Relaxed structures: In7AlSb8

In In7AlSb8, one In atom in 14 (site 7 of 7) was replaced by Mg or Pb. All runs used one cell of 32 atoms, in which the atoms and the lattice relaxed.

In7AlSb8 (P1), relaxed in SG4 (VASP):
32
Lattice="0.0005 -9.2471 0.0056 9.8908 -2.3124 -0.0364 0.4754 2.3045 11.854" pbc="T T T"
Sb 4.652 -6.937 1.102
Sb 4.652 -2.313 1.099
In 6.224 -9.247 1.466
In 6.224 -4.624 1.463
Sb 1.012 -4.627 2.586
Sb 1.012 -0.004 2.584
In 2.56 -6.938 2.99
In 2.559 -2.314 2.987
Sb 7.249 -9.25 4.096
Sb 7.249 -4.626 4.094
In 8.829 -6.937 4.458
In 8.828 -2.313 4.455
Sb 3.535 -6.94 5.636
Sb 3.534 -2.316 5.633
In 5.121 -4.627 5.94
In 5.12 -0.004 5.938
Sb 10.026 -6.943 7.03
Sb 10.026 -2.319 7.027
Al 1.528 -6.942 7.4
Al 1.528 -2.318 7.397
Sb 6.27 -4.629 8.503
Sb 6.269 -0.006 8.5
In 7.844 -6.94 8.828
In 7.843 -2.316 8.825
Sb 2.549 -6.941 9.877
Sb 2.549 -2.317 9.874
In 4.115 -4.628 10.318
In 4.115 -0.004 10.315
Sb 8.814 -6.943 11.466
Sb 8.814 -2.32 11.463
In 0.493 -6.941 11.81
In 0.492 -2.318 11.807

In7AlSb8 (P1), relaxed in HSE06 (our DFT code):
32
Lattice="0.0001 -9.1878 -0.0013 10.0127 -2.297 -0.0004 0.5271 2.2987 11.9281" pbc="T T T"
Sb 4.71 -6.891 1.115
Sb 4.71 -2.297 1.116
In 6.315 -9.188 1.497
In 6.315 -4.594 1.497
Sb 1.031 -4.594 2.597
Sb 1.031 0 2.598
In 2.611 -6.891 3.013
In 2.611 -2.297 3.014
Sb 7.352 -9.186 4.136
Sb 7.352 -4.592 4.137
In 8.966 -6.889 4.519
In 8.966 -2.296 4.52
Sb 3.594 -6.89 5.67
Sb 3.594 -2.296 5.67
In 5.215 -4.593 5.994
In 5.215 0.001 5.994
Sb 10.166 -6.89 7.105
Sb 10.166 -2.296 7.106
Al 1.587 -6.89 7.451
Al 1.587 -2.296 7.452
Sb 6.368 -4.593 8.565
Sb 6.368 0.001 8.566
In 7.973 -6.89 8.913
In 7.973 -2.296 8.914
Sb 2.608 -6.89 9.941
Sb 2.608 -2.296 9.942
In 4.209 -4.593 10.395
In 4.209 0.001 10.396
Sb 8.959 -6.889 11.554
Sb 8.959 -2.295 11.555
In 0.545 -6.889 11.888
In 0.545 -2.295 11.888

Mg substituting for In (site 7 of 7) in In7AlSb8 (P1), 1 in 14, relaxed in r2SCAN (our DFT code):
32
Lattice="-0.0005 -9.2 0.0026 9.9895 -2.2995 -0.0019 0.5229 2.2966 11.9269" pbc="T T T"
Sb 4.695 -6.897 1.097
Sb 4.674 -2.303 1.094
In 6.277 -9.226 1.515
In 6.29 -4.572 1.513
Sb 1.032 -4.592 2.583
Sb 1.03 -0.01 2.583
In 2.613 -6.901 3.012
In 2.646 -2.3 3.032
Sb 7.338 -9.197 4.135
Sb 7.335 -4.603 4.144
In 8.95 -6.9 4.509
In 8.952 -2.299 4.518
Sb 3.588 -6.908 5.676
Sb 3.592 -2.294 5.696
In 5.202 -4.603 6.012
In 5.233 0.001 6.028
Sb 10.142 -6.899 7.086
Sb 10.161 -2.308 7.1
Al 1.575 -6.888 7.469
Al 1.578 -2.319 7.476
Sb 6.352 -4.601 8.59
Sb 6.329 -0.004 8.608
In 7.948 -6.927 8.889
In 7.955 -2.277 8.891
Sb 2.611 -6.939 9.929
Sb 2.61 -2.267 9.936
In 4.136 -4.603 10.38
Mg 4.194 -0.002 10.41
Sb 8.905 -6.903 11.555
Sb 8.926 -2.304 11.554
In 0.557 -6.89 11.854
In 0.555 -2.317 11.856

Mg substituting for In (site 7 of 7) in In7AlSb8 (P1), 1 in 14, relaxed in PBEsol (our DFT code):
32
Lattice="-0.0009 -9.1667 0.003 9.9161 -2.2906 -0.0052 0.515 2.2878 11.8614" pbc="T T T"
Sb 4.661 -6.87 1.089
Sb 4.639 -2.295 1.089
In 6.226 -9.191 1.506
In 6.243 -4.555 1.502
Sb 1.025 -4.575 2.569
Sb 1.023 -0.011 2.567
In 2.591 -6.876 2.995
In 2.624 -2.292 3.019
Sb 7.282 -9.163 4.11
Sb 7.279 -4.585 4.119
In 8.878 -6.874 4.477
In 8.883 -2.29 4.488
Sb 3.563 -6.884 5.643
Sb 3.568 -2.284 5.666
In 5.16 -4.586 5.979
In 5.194 0.003 5.994
Sb 10.062 -6.874 7.038
Sb 10.085 -2.3 7.055
Al 1.556 -6.862 7.425
Al 1.559 -2.313 7.434
Sb 6.306 -4.584 8.543
Sb 6.282 -0.004 8.563
In 7.888 -6.901 8.837
In 7.896 -2.269 8.838
Sb 2.59 -6.912 9.876
Sb 2.59 -2.263 9.883
In 4.104 -4.587 10.323
Mg 4.155 -0.003 10.354
Sb 8.833 -6.878 11.491
Sb 8.86 -2.297 11.488
In 0.545 -6.865 11.789
In 0.546 -2.312 11.792

Mg substituting for In (site 7 of 7) in In7AlSb8 (P1), 1 in 14, relaxed in SG4 (VASP):
32
Lattice="-0.001 -9.1653 0.0035 9.9076 -2.2902 -0.0055 0.5142 2.2869 11.855" pbc="T T T"
Sb 4.656 -6.867 1.09
Sb 4.636 -2.295 1.086
In 6.219 -9.188 1.505
In 6.24 -4.554 1.502
Sb 1.023 -4.574 2.568
Sb 1.021 -0.013 2.564
In 2.584 -6.876 2.995
In 2.623 -2.292 3.018
Sb 7.274 -9.162 4.109
Sb 7.271 -4.584 4.119
In 8.869 -6.873 4.476
In 8.875 -2.29 4.486
Sb 3.558 -6.885 5.64
Sb 3.564 -2.285 5.664
In 5.153 -4.587 5.979
In 5.187 0.001 5.993
Sb 10.055 -6.873 7.034
Sb 10.079 -2.3 7.051
Al 1.554 -6.862 7.42
Al 1.557 -2.313 7.429
Sb 6.301 -4.584 8.54
Sb 6.278 -0.003 8.56
In 7.883 -6.899 8.832
In 7.889 -2.269 8.833
Sb 2.588 -6.911 9.869
Sb 2.59 -2.262 9.875
In 4.1 -4.587 10.318
Mg 4.152 -0.002 10.347
Sb 8.825 -6.876 11.485
Sb 8.853 -2.298 11.481
In 0.544 -6.864 11.781
In 0.548 -2.312 11.784

Mg substituting for In (site 7 of 7) in In7AlSb8 (P1), 1 in 14, relaxed in HSE06 (our DFT code):
32
Lattice="0.0068 -9.1544 0.0018 10.0266 -2.296 0.0002 0.5256 2.2859 11.9181" pbc="T T T"
Sb 4.714 -6.868 1.098
Sb 4.701 -2.298 1.099
In 6.306 -9.18 1.512
In 6.317 -4.559 1.511
Sb 1.039 -4.571 2.584
Sb 1.033 -0.012 2.58
In 2.627 -6.868 3.008
In 2.66 -2.289 3.022
Sb 7.372 -9.16 4.133
Sb 7.365 -4.589 4.143
In 8.992 -6.873 4.507
In 8.991 -2.295 4.513
Sb 3.605 -6.879 5.672
Sb 3.606 -2.286 5.689
In 5.229 -4.583 6.007
In 5.259 -0.002 6.023
Sb 10.18 -6.87 7.084
Sb 10.193 -2.302 7.096
Al 1.592 -6.852 7.464
Al 1.593 -2.303 7.471
Sb 6.373 -4.583 8.586
Sb 6.357 -0.009 8.602
In 7.987 -6.893 8.885
In 7.989 -2.272 8.887
Sb 2.619 -6.91 9.926
Sb 2.62 -2.255 9.932
In 4.153 -4.583 10.372
Mg 4.218 -0.001 10.403
Sb 8.943 -6.873 11.55
Sb 8.962 -2.302 11.549
In 0.56 -6.854 11.843
In 0.562 -2.302 11.847

Pb substituting for In (site 7 of 7) in In7AlSb8 (P1), 1 in 14, relaxed in r2SCAN (our DFT code):
32
Lattice="-0.0041 -9.3153 0.0032 10.0217 -2.3243 -0.0045 0.5223 2.325 11.9798" pbc="T T T"
Sb 4.713 -6.976 1.141
Sb 4.757 -2.337 1.22
In 6.306 -9.298 1.519
In 6.345 -4.676 1.51
Sb 1.025 -4.66 2.613
Sb 1.041 0.003 2.611
In 2.594 -6.981 3.036
In 2.581 -2.334 3.048
Sb 7.36 -9.32 4.16
Sb 7.365 -4.647 4.158
In 8.947 -6.984 4.531
In 8.976 -2.326 4.536
Sb 3.6 -6.985 5.696
Sb 3.603 -2.33 5.7
In 5.208 -4.658 6.007
In 5.206 0 6.003
Sb 10.18 -6.982 7.106
Sb 10.199 -2.329 7.131
Al 1.572 -6.976 7.457
Al 1.577 -2.345 7.459
Sb 6.444 0.002 8.549
Sb 6.389 -4.659 8.582
In 7.998 -6.97 8.944
In 7.995 -2.345 8.941
Sb 2.54 -6.856 9.969
Sb 2.546 -2.455 9.973
Pb 4.154 0.004 10.441
In 4.264 -4.657 10.452
Sb 8.938 -6.989 11.613
Sb 8.976 -2.331 11.595
In 10.528 -9.304 11.959
In 10.528 -4.673 11.957

Pb substituting for In (site 7 of 7) in In7AlSb8 (P1), 1 in 14, relaxed in PBEsol (our DFT code):
32
Lattice="-0.0147 -9.2713 -0.0002 9.9391 -2.3019 -0.0083 0.5173 2.3189 11.9356" pbc="T T T"
Sb 4.662 -6.939 1.12
Sb 4.727 -2.303 1.231
In 6.267 -9.234 1.508
In 6.277 -4.649 1.506
Sb 1.017 -4.635 2.601
Sb 1.029 0.004 2.602
In 2.567 -6.95 3.017
In 2.557 -2.32 3.04
Sb 7.293 -9.256 4.143
Sb 7.304 -4.621 4.14
In 8.882 -6.942 4.522
In 8.89 -2.304 4.511
Sb 3.56 -6.945 5.665
Sb 3.572 -2.318 5.673
In 5.163 -4.634 5.982
In 5.154 0.004 5.967
Sb 10.091 -6.933 7.094
Sb 10.099 -2.304 7.092
Al 1.543 -6.953 7.423
Al 1.555 -2.322 7.426
Sb 6.389 0.02 8.497
Sb 6.318 -4.623 8.552
In 7.917 -6.919 8.911
In 7.917 -2.322 8.906
Sb 2.514 -6.859 9.924
Sb 2.512 -2.401 9.929
In 4.192 -4.628 10.403
Pb 4.157 0.001 10.417
Sb 8.885 -2.302 11.55
Sb 8.873 -6.938 11.556
In 10.437 -4.624 11.911
In 10.451 0.014 11.908

Pb substituting for In (site 7 of 7) in In7AlSb8 (P1), 1 in 14, relaxed in SG4 (VASP):
32
Lattice="-0.0054 -9.2848 0.0043 9.9328 -2.3152 -0.0116 0.5092 2.3159 11.896" pbc="T T T"
Sb 4.671 -6.952 1.138
Sb 4.712 -2.329 1.202
In 6.246 -9.267 1.501
In 6.284 -4.658 1.492
Sb 1.011 -4.645 2.598
Sb 1.031 0.002 2.595
In 2.56 -6.957 3.016
In 2.551 -2.328 3.023
Sb 7.29 -9.292 4.129
Sb 7.296 -4.629 4.125
In 8.856 -6.961 4.496
In 8.889 -2.318 4.5
Sb 3.567 -6.964 5.655
Sb 3.571 -2.322 5.655
In 5.151 -4.644 5.959
In 5.152 -0.001 5.959
Sb 10.091 -6.961 7.05
Sb 10.107 -2.321 7.074
Al 1.548 -6.957 7.405
Al 1.554 -2.337 7.405
Sb 6.333 -4.645 8.513
Sb 6.381 0.004 8.491
In 7.924 -6.948 8.875
In 7.915 -2.335 8.869
Sb 2.516 -6.829 9.903
Sb 2.52 -2.451 9.907
In 4.23 -4.64 10.378
Pb 4.1 0.004 10.36
Sb 8.856 -6.968 11.527
Sb 8.889 -2.323 11.506
In 10.426 -9.277 11.87
In 10.423 -4.657 11.867

Pb substituting for In (site 7 of 7) in In7AlSb8 (P1), 1 in 14, relaxed in HSE06 (our DFT code):
32
Lattice="0.0029 -9.2226 0.002 10.0625 -2.3087 0.0069 0.5365 2.303 11.9769" pbc="T T T"
Sb 4.735 -6.909 1.143
Sb 4.764 -2.319 1.226
In 6.337 -9.215 1.529
In 6.373 -4.622 1.527
Sb 1.033 -4.611 2.612
Sb 1.046 -0.004 2.61
In 2.618 -6.912 3.035
In 2.62 -2.315 3.065
Sb 7.405 -9.227 4.152
Sb 7.405 -4.615 4.168
In 9.006 -6.922 4.538
In 9.021 -2.307 4.545
Sb 3.626 -6.92 5.697
Sb 3.63 -2.309 5.717
In 5.253 -4.615 6.017
In 5.259 -0.002 6.002
Sb 10.218 -6.916 7.104
Sb 10.247 -2.315 7.134
Al 1.59 -6.896 7.459
Al 1.598 -2.327 7.464
Sb 6.48 -0.004 8.548
Sb 6.424 -4.617 8.594
In 8.053 -6.911 8.946
In 8.05 -2.321 8.943
Sb 2.551 -6.788 9.965
Sb 2.548 -2.44 9.969
Pb 4.184 -0.004 10.437
In 4.286 -4.612 10.454
Sb 8.971 -6.922 11.62
Sb 9.018 -2.31 11.603
In 10.592 -9.207 11.962
In 10.59 -4.636 11.962
